Relaxed structures: KHClI

In KHClI, a fraction x of the Cl atoms was replaced by Br. Every composition used one cell of 12 atoms with 3 of these sites, and the atoms and the lattice relaxed.

KHClI (started in Pm), relaxed in LDA (CP2K):
12
Lattice="4.6302 4.4886 0.1127 1.2418 -4.4883 -6.1872 -3.3885 4.4891 -6.3007" pbc="T T T"
I 0.11 2.245 -11.382
H 1.113 2.245 -9.474
Cl 1.891 2.245 -8.32
Cl 1.891 6.733 -8.32
K 1.187 0.001 -6.285
K 1.187 4.489 -6.285
I -1.132 2.245 -5.194
I 3.498 2.245 -5.081
H -0.129 2.244 -3.286
H 4.502 2.244 -3.174
Cl 0.649 2.244 -2.133
K 4.575 4.489 0.015

K3H3BrCl2I3 (P1), relaxed in r2SCAN (our DFT code):
12
Lattice="4.8775 4.6705 0.04 1.3996 -4.6566 -6.5922 -3.477 4.6834 -6.6608" pbc="T T T"
K -2.062 0.036 -13.227
I 0.36 2.389 -12.2
H 1.234 2.374 -10.058
Br 2.162 7.012 -8.97
Cl 1.903 2.363 -8.89
K 1.374 0.012 -6.646
K 1.364 4.682 -6.59
I 3.817 2.348 -5.589
I -1.048 2.334 -5.531
H 4.817 2.339 -3.576
H -0.087 2.322 -3.427
Cl 0.612 2.324 -2.276

K3H3BrCl2I3 (P1), relaxed in LDA (CP2K):
12
Lattice="4.6178 4.4972 0.0753 1.2778 -4.4874 -6.2985 -3.3373 4.5039 -6.3917" pbc="T T T"
I 0.198 2.312 -11.592
H 1.097 2.309 -9.636
Cl 1.83 2.299 -8.451
Br 2.071 6.727 -8.521
K 1.188 0.007 -6.46
K 1.179 4.506 -6.353
I -1.086 2.229 -5.196
I 3.515 2.248 -5.25
H 4.508 2.236 -3.421
H -0.064 2.217 -3.298
Cl 0.708 2.226 -2.141
K 4.601 4.504 0.011

K3H3Br2ClI3 (P1), relaxed in r2SCAN (our DFT code):
12
Lattice="4.8762 4.6853 0.0338 1.4114 -4.6762 -6.6669 -3.4642 4.6936 -6.7194" pbc="T T T"
I 0.356 2.34 -12.301
H 1.371 2.337 -10.287
Br 2.196 2.339 -9.025
Cl 1.922 7.04 -8.955
K 1.402 4.698 -6.674
K 1.395 0.015 -6.605
K 6.227 0.004 -6.628
I -1.049 2.37 -5.697
I 3.841 2.36 -5.55
H -0.118 2.361 -3.646
H 4.718 2.348 -3.403
Br 0.679 2.348 -2.364

K3H3Br2ClI3 (P1), relaxed in LDA (CP2K):
12
Lattice="4.5992 4.5066 0.0567 1.2994 -4.5002 -6.4034 -3.2969 4.5098 -6.4707" pbc="T T T"
I 0.228 2.224 -11.721
H 1.257 2.213 -9.911
Br 2.16 2.216 -8.622
Cl 1.897 6.783 -8.552
K 1.243 4.509 -6.535
K 1.236 0.011 -6.422
K 5.76 0.007 -6.446
I -1.073 2.286 -5.406
I 3.543 2.277 -5.212
H -0.157 2.284 -3.54
H 4.462 2.272 -3.268
Br 0.709 2.27 -2.223

KHBrI (P1), relaxed in PBEsol (our DFT code) (doubtful):
12
Lattice="4.8324 4.6507 -0.0094 1.4641 -4.6493 -6.6252 -3.3685 4.6523 -6.6191" pbc="T T T"
I 0.478 2.329 -12.173
H 1.377 2.327 -10.217
Br 2.192 2.327 -8.899
Br 2.192 6.977 -8.9
K 1.403 0.002 -6.61
K 6.235 0.002 -6.618
K 1.402 4.652 -6.611
I 3.847 2.327 -5.555
I -0.986 2.327 -5.547
H -0.087 2.326 -3.59
H 4.745 2.326 -3.599
Br 0.728 2.325 -2.273

KHBrI (P1), relaxed in LDA (CP2K):
12
Lattice="4.5608 4.5105 0.0393 1.3188 -4.5129 -6.5168 -3.242 4.5081 -6.5513" pbc="T T T"
I 0.268 2.25 -11.896
H 1.224 2.252 -10.054
Br 2.092 2.253 -8.737
Br 2.092 6.763 -8.735
K 1.199 -0.003 -6.6
K 5.76 -0.003 -6.562
K 1.199 4.508 -6.599
I -1.05 2.252 -5.381
I 3.51 2.252 -5.343
H -0.095 2.254 -3.539
H 4.466 2.254 -3.501
Br 0.773 2.255 -2.221
